Computed properties of WTi5C3N3 (P4mm)

This crystal was modelled from HfTi5C3N3 (P4mm; itself made from TiN by substitution) by replacing Hf by W.

How was it computed?
The DFT code relaxed the cell in r2SCAN, with the DFT code's soft PAW datasets, plane waves to 500 eV, Gaussian smearing of 0.1 eV. A copy was also relaxed with the hybrid HSE06 and PBEsol.

Computing times, on virtual CPUs of a shared AMD EPYC server
Method | k-points | One run
r2SCAN | 11×11×3 | 55 s on 1 CPU
PBEsol | 11×11×3 | 36 s on 1 CPU
r2SCAN+SOC | 11×11×3 | 1.7 min on 1 CPU
HSE06 | 10×10×3 | 55 s on 6 CPUs
One run is the wall time to compute the 12-atom cell from scratch, at fixed geometry with those k-points, plus any analysis of its bands, orbitals and charges, which differs between methods.

The formation energy's elemental references include diamond-cubic C. HSE06 tends to make a metal's bands too wide and its moments too large, so a GGA is often nearer to measurement. The density of states is a broadened average over interpolated bands, and can be 20% or more from the value at the Fermi level itself.

Where are the atoms?
data_WTi5C3N3
_symmetry_space_group_name_H-M 'P4mm'
_symmetry_Int_Tables_number 99
_cell_length_a 3.025
_cell_length_b 3.025
_cell_length_c 12.918
_cell_angle_alpha 90
_cell_angle_beta 90
_cell_angle_gamma 90
loop_
_atom_site_label
_atom_site_fract_x
_atom_site_fract_y
_atom_site_fract_z
C1 0.5 0.5 0.3322
C2 0 0 0.5021
C3 0.5 0.5 0.0011
N1 0 0 0.1667
N2 0.5 0.5 0.6681
N3 0 0 0.8295
Ti1 0.5 0.5 0.1708
Ti2 0 0 0.3352
Ti3 0.5 0.5 0.4997
Ti4 0 0 0.663
Ti5 0.5 0.5 0.8347
W1 0 0 0.9966

What does the calculation predict?
Property | r2SCAN | HSE06 | PBEsol
Formation energy (eV/atom) | −1.297 | −1.228 | −1.251
Volume per atom (Å³) | 9.85 | 9.69 | 9.66
Bulk modulus (GPa) | n/a | n/a | 304
Density of states within 0.4 eV of E_F (states/eV per atom) | 0.30 | 0.24 | 0.31

It has no band gap in r2SCAN, and the states at the Fermi level are mainly Ti d. It has none in HSE06 either. The tight-binding model GFN1-xTB has no result, as it failed a test of convergence.

What is known of its stability?
At 0 K, PBEsol finds no imaginary vibration at the zone centre, though the machine-learned potential PET-MAD-S 1.6 finds it unstable, with imaginary vibration in a supercell of 48 atoms (down to 122i cm⁻¹).